Computed properties of Zr7TaC4 (P3m1)

Zr7TaC4 was built from Nb2C (P-3m1) by replacing Nb by Ti, then replacing Ti by Zr, then replacing 12.5% of the Zr by Ta in an ordered pattern.

Method
Structure relaxed by r2SCAN in our DFT code. Relaxed separately: the hybrid HSE06 (our DFT code) and PBEsol (our DFT code).

Computing times, on virtual CPUs of a shared Intel Xeon server
Method | k-points | One run
r2SCAN (our DFT code) | 6×6×6 | 3.6 min on 1 CPU
r2SCAN (GPAW) | 6×6×6 | not given
PBEsol (our DFT code) | 6×6×6 | 2.2 min on 1 CPU
r2SCAN+SOC (our DFT code) | 6×6×6 | 5.3 min on 2 CPUs
HSE06 (our DFT code) | 6×6×6 | 2.5 min on 8 CPUs
HSEsol (our DFT code) | 6×6×6 | 2.8 min on 8 CPUs
One run is the wall time to compute the 12-atom cell from scratch, at fixed geometry with those k-points, plus any analysis of its bands, orbitals and charges, which differs between methods.

The formation energy's elemental references include diamond-cubic C. HSE06 tends to make a metal's bands too wide and its moments too large, so a GGA is often nearer to measurement. The density of states is a broadened average over interpolated bands, and can be 20% or more from the value at the Fermi level itself.

Structure
data_Zr7TaC4
_symmetry_space_group_name_H-M 'P3m1'
_symmetry_Int_Tables_number 156
_cell_length_a 6.6
_cell_length_b 6.6
_cell_length_c 5.368
_cell_angle_alpha 90
_cell_angle_beta 90
_cell_angle_gamma 120
loop_
_atom_site_label
_atom_site_fract_x
_atom_site_fract_y
_atom_site_fract_z
C1 0.3238 0.1619 0.007
C2 0.3333 0.6667 0.9964
Ta1 0 0 0.2158
Zr1 0.0026 0.5013 0.2404
Zr2 0.1664 0.3328 0.7565
Zr3 0.6667 0.3333 0.776

Properties
Formation energy (eV/atom): r2SCAN gives −0.711, HSE06 gives −0.707, PBEsol gives −0.631
Volume per atom (Å³): r2SCAN gives 16.87, HSE06 gives 16.76, PBEsol gives 16.33
Bulk modulus (GPa): PBEsol gives 129
Density of states within 0.4 eV of E_F (states/eV per atom): r2SCAN gives 0.74, HSE06 gives 0.58, PBEsol gives 0.82

It has no band gap in r2SCAN, and the states at the Fermi level are mainly Zr d. It has none in HSE06 or HSEsol either.

Stability
At 0 K, PBEsol finds no imaginary vibration at the zone centre, though the machine-learned potential PET-MAD-S 1.6 finds it unstable against strain. Its r2SCAN energy of mixing from Zr2C and Ta2C in the P-3m1 structure is +23 meV/atom.